Relaxed structures: AlBNAs

In AlBNAs, every As atom was replaced by P or Sb. Each began in the structure of AlBNAs, and the atoms and the lattice relaxed within its symmetry.

AlBNSb (P-6m2), held on the lattice of AlBNAs, relaxed in PBE+D3(BJ) (VASP):
{"group": "P-6m2", "cell": {"a": 3.257, "c": 6.61}, "sites": [["Al", "1d", "1/3", "2/3", 0.5], ["B", "1a", 0, 0, 0], ["N", "1f", "2/3", "1/3", 0.5], ["Sb", "1c", "1/3", "2/3", 0]]}
